Relaxed structures from a DFT study of La on B's site in BN (F-43m)

They can include metastable forms and reference structures, such as a clean host or a free molecule. Learned potentials proposed many of the starting structures, and made any amorphous part.

A periodic cell (B63LaN64, charge +1, net moment 1 μB), relaxed in DD-RSH-CAM:
128
Lattice="-7.2194 0 7.2194 0 7.2194 7.2194 -7.2194 7.2194 0" pbc="T T T"
B -3.611 1.81 1.806
B -5.409 3.608 1.806
N -2.701 2.708 2.698
N -4.51 4.518 2.698
N -6.335 6.324 2.695
N -8.115 8.103 2.695
B -3.619 0.004 3.618
B -5.406 1.813 3.597
B -1.806 1.81 3.609
B -7.215 3.599 3.619
B -3.605 3.614 3.605
B -9.042 5.396 3.647
B -5.409 5.412 3.609
B -7.222 7.216 3.618
B -5.409 9.028 3.625
N -4.505 2.714 4.502
N -6.311 4.517 4.505
N -2.701 4.517 4.507
N -8.125 6.313 4.513
N -4.511 6.317 4.508
N -9.921 8.126 4.505
N -6.317 8.121 4.51
N -8.121 9.927 4.507
B -3.597 1.814 5.404
B -9.025 3.622 5.407
B -5.405 3.621 5.404
B -1.806 3.608 5.408
B -10.814 5.412 5.407
B -7.215 5.416 5.414
B -3.611 5.413 5.408
B -9.022 7.223 5.414
B -5.416 7.216 5.415
B -7.221 9.022 5.414
B -3.625 9.027 5.409
B -5.41 10.812 5.409
N -6.309 2.722 6.306
N -8.12 4.516 6.311
N -4.509 4.517 6.308
N -9.922 6.317 6.311
N -6.316 6.318 6.313
N -2.701 6.322 6.331
N -11.715 8.129 6.306
N -8.12 8.122 6.313
N -4.514 8.121 6.314
N -9.92 9.93 6.308
N -6.317 9.924 6.314
N -8.115 11.739 6.331
B -10.827 3.61 7.219
B -7.209 3.621 7.209
B -3.619 3.6 7.213
B -9.02 5.418 7.218
B -5.415 5.416 7.215
B -10.816 7.228 7.209
B -7.218 7.22 7.217
B -3.62 7.216 7.221
B -9.022 9.023 7.214
B -5.416 9.022 7.22
B -12.558 9.1 7.228
B -7.222 10.818 7.22
B -9.135 12.525 7.264
La -7.322 14.323 7.346
N -8.109 2.71 8.106
N -9.923 4.514 8.117
N -6.313 4.516 8.118
N -11.727 6.329 8.106
N -8.119 6.319 8.117
N -4.516 6.313 8.122
N -9.922 8.125 8.118
N -6.316 8.122 8.117
N -2.7 8.104 8.113
N -8.125 9.922 8.122
N -4.511 9.928 8.118
N -11.687 9.97 8.117
N -9.995 11.662 8.135
N -6.334 11.739 8.112
N -13.273 8.383 8.306
N -8.472 13.19 8.459
B -9.022 3.616 9.022
B -5.407 3.624 9.026
B -10.821 5.415 9.023
B -7.218 5.418 9.02
B -3.648 5.396 9.042
B -9.02 7.22 9.02
B -5.415 7.223 9.021
B -10.813 9.031 9.027
B -7.215 9.023 9.021
B -9.042 10.79 9.042
B -12.559 7.264 9.069
B -14.394 9.098 9.068
B -7.269 12.522 9.132
B -9.136 14.39 9.132
N -8.12 4.514 9.921
N -9.923 6.317 9.921
N -6.313 6.317 9.92
N -8.12 8.124 9.92
N -4.508 8.127 9.918
N -9.932 9.916 9.931
N -6.312 9.93 9.918
N -11.741 11.725 9.931
N -11.695 8.124 9.961
N -13.533 9.962 9.96
N -8.135 11.662 9.992
N -9.995 13.522 9.992
B -7.219 3.61 10.827
B -9.022 5.415 10.821
B -5.407 5.412 10.815
B -10.827 7.219 10.827
B -7.21 7.228 10.817
B -9.026 9.03 10.816
B -10.834 10.823 10.834
N -8.11 6.328 11.725
N -9.963 8.123 11.693
N -6.309 8.129 11.713
N -11.735 9.923 11.732
N -8.117 9.967 11.688
N -13.533 11.694 11.693
N -9.932 11.724 11.739
N -11.689 13.54 11.687
B -9.068 7.266 12.563
B -7.234 9.094 12.562
B -14.393 12.589 12.56
B -12.56 14.426 12.559
N -8.31 8.369 13.284
N -13.282 13.348 13.278
N -9.963 9.961 13.531
N -11.695 11.694 13.53
B -9.068 9.093 14.391
B -12.561 12.588 14.392

A periodic cell (B63LaN64, charge +1, atomic moments summing to 0.9 μB), relaxed in r2SCAN:
128
Lattice="-7.2194 0 7.2194 0 7.2194 7.2194 -7.2194 7.2194 0" pbc="T T T"
B -1.812 3.612 1.802
B -3.611 5.412 1.802
N -2.711 2.704 2.696
N -4.52 4.513 2.696
N -6.326 6.337 2.692
N -8.107 8.117 2.692
B -1.813 1.809 3.606
B -3.616 3.608 3.602
B -0.008 3.621 3.615
B -9.031 5.412 3.623
B -5.416 5.411 3.606
B -1.815 5.408 3.595
B -7.219 7.224 3.614
B -3.603 7.216 3.615
N -4.52 2.704 4.505
N -6.319 4.513 4.505
N -2.716 4.508 4.499
N -8.123 6.32 4.507
N -4.52 6.313 4.503
N -9.93 8.125 4.505
N -6.316 8.127 4.509
N -8.13 9.924 4.503
B -3.612 1.808 5.406
B -9.03 3.63 5.406
B -5.416 3.612 5.406
B -1.816 3.601 5.402
B -10.814 5.413 5.406
B -7.219 5.419 5.412
B -3.624 5.407 5.402
B -9.025 7.224 5.412
B -5.419 7.218 5.411
B -7.226 9.025 5.411
B -3.627 9.029 5.403
B -5.415 10.818 5.403
N -6.326 2.701 6.327
N -8.123 4.516 6.311
N -4.521 4.511 6.305
N -9.927 6.321 6.311
N -6.32 6.319 6.31
N -2.723 6.313 6.304
N -11.742 8.118 6.327
N -8.125 8.123 6.31
N -4.518 8.123 6.308
N -9.932 9.923 6.305
N -6.321 9.926 6.308
N -8.13 11.721 6.304
B -7.219 3.621 7.217
B -3.603 3.621 7.209
B -1.881 5.344 7.225
B -9.025 5.419 7.217
B -5.419 5.418 7.212
B -10.822 7.225 7.217
B -7.223 7.221 7.214
B -3.623 7.213 7.207
B -9.026 9.025 7.212
B -5.421 9.023 7.214
B -7.23 10.821 7.207
B -3.613 10.831 7.218
La -14.341 7.329 7.329
B -12.531 9.13 7.261
N -8.107 2.701 8.109
N -9.929 4.513 8.116
N -6.316 4.517 8.119
N -11.741 6.335 8.11
N -8.125 6.319 8.115
N -4.518 6.316 8.115
N -9.926 8.127 8.119
N -6.322 8.122 8.114
N -2.712 8.112 8.104
N -8.127 9.926 8.115
N -4.517 9.926 8.115
N -11.667 9.996 8.131
N -9.972 11.691 8.115
N -6.331 11.732 8.104
N -8.388 13.276 8.31
N -13.196 8.462 8.45
B -5.4 3.648 9.038
B -7.225 5.418 9.018
B -3.628 5.41 9.024
B -9.026 7.218 9.018
B -5.421 7.221 9.017
B -10.795 9.044 9.038
B -7.223 9.023 9.017
B -3.619 9.026 9.02
B -9.034 10.816 9.024
B -5.418 10.825 9.019
B -12.53 7.27 9.124
B -14.391 9.132 9.124
B -7.264 12.564 9.066
B -9.099 14.398 9.067
N -8.13 4.511 9.915
N -9.932 6.313 9.915
N -6.321 6.316 9.918
N -8.127 8.123 9.917
N -4.518 8.124 9.918
N -9.92 9.935 9.928
N -6.32 9.926 9.918
N -11.728 11.743 9.928
N -11.666 8.136 9.988
N -13.526 9.996 9.987
N -8.127 11.698 9.958
N -9.965 13.536 9.958
B -5.414 5.41 10.812
B -7.23 7.214 10.814
B -3.613 7.223 10.824
B -9.034 9.029 10.811
B -5.418 9.025 10.819
B -10.827 10.836 10.83
B -7.22 10.831 10.824
B -12.619 9.044 10.861
N -8.131 6.313 11.711
N -9.971 8.121 11.684
N -6.331 8.113 11.723
N -11.728 9.935 11.735
N -8.127 9.966 11.69
N -13.543 11.693 11.684
N -9.926 11.737 11.729
N -11.697 13.536 11.69
B -9.098 7.234 12.558
B -7.265 9.072 12.559
B -14.427 12.567 12.56
B -12.591 14.397 12.56
N -8.381 8.32 13.273
N -13.343 13.286 13.276
N -9.964 9.966 13.527
N -11.697 11.699 13.527
B -9.097 9.073 14.392
B -12.591 12.568 14.392
